Tetragonal Rb3RhO4 from first principles

Rb3RhO4 was derived from Cs3IrO4 (I4/mmm) by replacing Ir by Rh, then replacing Cs by Rb.

VASP relaxed the cell in r2SCAN, with PBE PAW potentials (O, Rb_sv, Rh_pv), a 520 eV cutoff, Gaussian smearing of 0.1 eV. That geometry also served for the hybrid HSE06 (VASP). A copy was also relaxed with PBEsol (Quantum ESPRESSO).

Computing times, on virtual CPUs of a shared Intel Xeon server
Method | k-points | One run
r2SCAN (VASP) | 8×8×8 | not given
r2SCAN (GPAW) | 8×8×8 | 9.1 min on 8 CPUs
PBEsol (Quantum ESPRESSO) | 8×8×8 | not given
SCAN (VASP) | 8×8×8 | not given
HSE06 (VASP) | 6×6×6 | not given
PBEsol+DMFT (w2dynamics) | 8×8×8 | not given
One run is the wall time to compute the 8-atom cell from scratch, at fixed geometry with those k-points, plus any analysis of its bands, orbitals and charges, which differs between methods. HSE06 (VASP) takes its exact exchange from every second k-point along each axis. DMFT's k-points and times are for primitive cells, which can have fewer atoms, and one run covers its bands and all the iterations of its loop.

The density of states is a broadened average over interpolated bands, and can be 20% or more from the value at the Fermi level itself. The spins were started parallel, and another order may lie lower. A review of the runs doubts the band gap, density of states, spin moment per atom and formation energy from SCAN (VASP), as the run may have ended in a false, metastable or unconverged electronic or spin state.

Property | Method and value
Band gap (eV) | r2SCAN gives 0.11, HSE06 gives 1.05, PBEsol gives 0.00
Formation energy (eV/atom) | r2SCAN gives −1.238, PBEsol gives −1.099
Spin moment per atom (μB) | r2SCAN gives 0.25, HSE06 gives 0.25, PBEsol gives 0.25
Volume per atom (Å³) | r2SCAN gives 19.62, PBEsol gives 19.21
Density of states at E_F (states/eV per atom) | PBEsol gives 0.55

The r2SCAN gap is so narrow that the bands may be crossed or inverted. SCAN in the program VASP disagrees on the density of states at E_F, giving 1.47 states/eV per atom. Dynamical mean-field theory (PBEsol+DMFT in w2dynamics; U = 4.5 eV and J = 0.67 eV on Rh d; a static U of 8 eV on O p) describes the paramagnet at 600 K. Such results depend on U and J, and some true Mott insulators stay metals. The paramagnet is a semimetal, or has a gap too narrow to survive at this temperature. It has no large unscreened d moment.

At 0 K, the machine-learned potential MACE-MPA-0 finds it unstable, with imaginary vibration at the zone centre (down to 39i cm⁻¹).

The crystal is tetragonal (I4/mmm). Its primitive cell in extended XYZ format, in Å:
8
Lattice="-3.2735 3.2735 3.6614 3.2735 -3.2735 3.6614 3.2735 3.2735 -3.6614" pbc="T T T"
O 1.962 1.962 0
O 1.311 1.311 3.661
O 1.311 -1.311 3.661
O -1.311 1.311 3.661
Rb 0 0 0
Rb 0 3.273 1.831
Rb 3.274 0 1.831
Rh 0 0 3.661